Relaxed structures: Cu2MnSbS4

In Cu2MnSbS4, a fraction x of the Cu atoms was replaced by Ag. Every composition used one cell of 8 atoms with 2 of these sites, and the atoms and the lattice relaxed.

Cu2MnSbS4 (I-42m), spin-polarized, relaxed in rMS-RPBEl (VASP):
{"group": "I-42m", "cell": {"a": 5.577, "c": 10.894}, "sites": [["Cu", "4d", 0, 0.5, 0.25], ["Mn", "2a", 0, 0, 0], ["S", "8i", 0.2342, 0.2342, 0.8615], ["Sb", "2b", 0, 0, 0.5]]}

Cu2MnSbS4 (I-42m), spin-polarized, relaxed in HSE06 (our DFT code):
{"group": "I-42m", "cell": {"a": 5.587, "c": 10.913}, "sites": [["Cu", "4d", 0, 0.5, 0.25], ["Mn", "2a", 0, 0, 0], ["S", "8i", 0.2421, 0.2421, 0.8642], ["Sb", "2b", 0, 0, 0.5]]}

CuAgMnSbS4 (I-4), spin-polarized, unstable to distortion according to a learned potential, relaxed in PBEsol (our DFT code):
{"group": "I-4", "cell": {"a": 5.623, "c": 10.706}, "sites": [["Ag", "2d", 0, 0.5, 0.75], ["Cu", "2c", 0, 0.5, 0.25], ["Mn", "2a", 0, 0, 0], ["S", "8g", 0.2088, 0.7557, 0.1298], ["Sb", "2b", 0, 0, 0.5]]}

CuAgMnSbS4 (I-4), spin-polarized, unstable to distortion according to a learned potential, relaxed in rMS-RPBEl (VASP):
{"group": "I-4", "cell": {"a": 5.71, "c": 11.162}, "sites": [["Ag", "2d", 0, 0.5, 0.75], ["Cu", "2c", 0, 0.5, 0.25], ["Mn", "2a", 0, 0, 0], ["S", "8g", 0.2172, 0.7459, 0.1294], ["Sb", "2b", 0, 0, 0.5]]}

CuAgMnSbS4 (I-4), spin-polarized, unstable to distortion according to a learned potential, relaxed in HSE06 (our DFT code):
{"group": "I-4", "cell": {"a": 5.7, "c": 11.225}, "sites": [["Ag", "2d", 0, 0.5, 0.75], ["Cu", "2c", 0, 0.5, 0.25], ["Mn", "2a", 0, 0, 0], ["S", "8g", 0.2261, 0.7395, 0.1274], ["Sb", "2b", 0, 0, 0.5]]}

Ag2MnSbS4 (I-42m), spin-polarized, unstable to distortion according to a learned potential, relaxed in PBEsol (our DFT code):
{"group": "I-42m", "cell": {"a": 5.678, "c": 11.256}, "sites": [["Ag", "4d", 0, 0.5, 0.25], ["Mn", "2a", 0, 0, 0], ["S", "8i", 0.2272, 0.2272, 0.8792], ["Sb", "2b", 0, 0, 0.5]]}

Ag2MnSbS4 (I-42m), spin-polarized, unstable to distortion according to a learned potential, relaxed in HSE06 (our DFT code):
{"group": "I-42m", "cell": {"a": 5.73, "c": 11.948}, "sites": [["Ag", "4d", 0, 0.5, 0.25], ["Mn", "2a", 0, 0, 0], ["S", "8i", 0.2443, 0.2443, 0.8816], ["Sb", "2b", 0, 0, 0.5]]}
